Relaxed structures: ScAuAgGa

The outermost plane of Ag on both faces of a (110) film of ScAuAgGa was replaced by Li, Cu or Zn. The film has 16 atoms in its cell. They relaxed, at the in-plane lattice that an earlier step gave it.

A (110) film of ScAuAgGa, about 9 Å thick, relaxed in PBEsol:
16
Lattice="6.4985 0 0 0 4.5951 0 0 0 19.8931" pbc="T T F"
Ag 5.238 0 5.902
Au 1.778 0 6.604
Sc 3.464 2.298 6.606
Ga 6.432 2.298 6.608
Sc 6.192 0 8.522
Ga 3.184 0 8.835
Ag 1.558 2.298 8.782
Au 4.646 2.298 9.083
Au 1.397 0 10.81
Ag 4.807 0 11.111
Ga 6.433 2.298 11.058
Sc 2.943 2.298 11.371
Sc 0.215 0 13.287
Ga 3.183 0 13.285
Au 5.027 2.298 13.29
Ag 1.989 2.298 13.991

A (110) film of ScAuAgGa, about 9 Å thick, relaxed in r2SCAN:
16
Lattice="6.4985 0 0 0 4.5951 0 0 0 19.8931" pbc="T T F"
Ag 5.302 0 5.781
Au 1.803 0 6.547
Ga 6.451 2.298 6.549
Sc 3.482 2.298 6.564
Sc 6.157 0 8.477
Ga 3.148 0 8.833
Ag 1.539 2.298 8.768
Au 4.612 2.298 9.083
Au 1.362 0 10.81
Ag 4.788 0 11.126
Ga 6.397 2.298 11.06
Sc 2.908 2.298 11.416
Sc 0.233 0 13.329
Ga 3.202 0 13.344
Au 5.052 2.298 13.346
Ag 2.052 2.298 14.112

A (110) film of ScAuAgGa, about 9 Å thick, with Li for the outermost Ag, relaxed in PBEsol:
16
Lattice="6.4985 0 0 0 4.5951 0 0 0 21.0899" pbc="T T F"
Li 5.82 0 5.935
Au 1.688 0 7.211
Sc 3.351 2.298 7.303
Ga 6.38 2.298 7.25
Sc 6.098 0 9.058
Ga 3.121 0 9.377
Ag 1.446 2.298 9.453
Au 4.587 2.298 9.724
Au 1.338 0 11.365
Ag 4.695 0 11.637
Ga 6.371 2.298 11.713
Sc 2.849 2.298 12.032
Sc 0.102 0 13.786
Ga 3.131 0 13.839
Au 4.937 2.298 13.879
Li 2.571 2.298 15.155

A (110) film of ScAuAgGa, about 9 Å thick, with Li for the outermost Ag, relaxed in r2SCAN:
16
Lattice="6.4985 0 0 0 4.5951 0 0 0 21.0899" pbc="T T F"
Li 5.898 0 5.836
Au 1.706 0 7.164
Sc 3.356 2.298 7.24
Ga 6.372 2.298 7.192
Sc 6.083 0 9.036
Ga 3.088 0 9.387
Ag 1.437 2.298 9.429
Au 4.554 2.298 9.702
Au 1.304 0 11.388
Ag 4.686 0 11.661
Ga 6.338 2.298 11.703
Sc 2.834 2.298 12.054
Sc 0.106 0 13.85
Ga 3.123 0 13.898
Au 4.955 2.298 13.926
Li 2.648 2.298 15.254

A (110) film of ScAuAgGa, about 9 Å thick, with Cu for the outermost Ag, relaxed in PBEsol:
16
Lattice="6.4985 0 0 0 4.5951 0 0 0 21.0899" pbc="T T F"
Cu 5.552 0 6.645
Au 1.765 0 7.216
Sc 3.484 2.298 7.227
Ga 6.322 2.298 7.216
Sc 6.125 0 9.121
Ga 3.154 0 9.423
Ag 1.5 2.298 9.353
Au 4.591 2.298 9.724
Au 1.342 0 11.366
Ag 4.749 0 11.737
Ga 6.403 2.298 11.667
Sc 2.876 2.298 11.969
Sc 0.234 0 13.863
Ga 3.072 0 13.874
Au 5.014 2.298 13.874
Cu 2.303 2.298 14.445

A (110) film of ScAuAgGa, about 9 Å thick, with Cu for the outermost Ag, relaxed in r2SCAN:
16
Lattice="6.4985 0 0 0 4.5951 0 0 0 21.0899" pbc="T T F"
Cu 5.658 0 6.547
Au 1.814 0 7.153
Sc 3.49 2.298 7.177
Ga 6.326 2.298 7.156
Sc 6.082 0 9.073
Ag 1.474 2.298 9.335
Ga 3.107 0 9.433
Au 4.542 2.298 9.723
Au 1.293 0 11.367
Ga 6.356 2.298 11.657
Ag 4.723 0 11.755
Sc 2.833 2.298 12.017
Sc 0.241 0 13.913
Ga 3.077 0 13.933
Au 5.063 2.298 13.936
Cu 2.408 2.298 14.543

A (110) film of ScAuAgGa, about 9 Å thick, with Zn for the outermost Ag, relaxed in PBEsol:
16
Lattice="6.4985 0 0 0 4.5951 0 0 0 21.0899" pbc="T T F"
Zn 5.121 0 6.608
Sc 3.421 2.298 7.136
Au 1.762 0 7.234
Ga 6.352 2.298 7.235
Sc 6.3 0 9.21
Ag 1.609 2.298 9.367
Ga 3.232 0 9.451
Au 4.693 2.298 9.598
Au 1.444 0 11.492
Ga 6.481 2.298 11.639
Ag 4.859 0 11.722
Sc 3.051 2.298 11.88
Ga 3.103 0 13.855
Au 5.012 2.298 13.856
Sc 0.172 0 13.954
Zn 1.872 2.298 14.482

A (110) film of ScAuAgGa, about 9 Å thick, with Zn for the outermost Ag, relaxed in r2SCAN:
16
Lattice="6.4985 0 0 0 4.5951 0 0 0 21.0899" pbc="T T F"
Zn 5.186 0 6.506
Sc 3.435 2.298 7.08
Au 1.76 0 7.193
Ga 6.346 2.298 7.186
Sc 6.283 0 9.192
Ag 1.604 2.298 9.344
Ga 3.209 0 9.45
Au 4.669 2.298 9.581
Au 1.42 0 11.509
Ga 6.458 2.298 11.64
Ag 4.853 0 11.746
Sc 3.034 2.298 11.898
Ga 3.097 0 13.904
Au 5.009 2.298 13.897
Sc 0.186 0 14.01
Zn 1.937 2.298 14.584
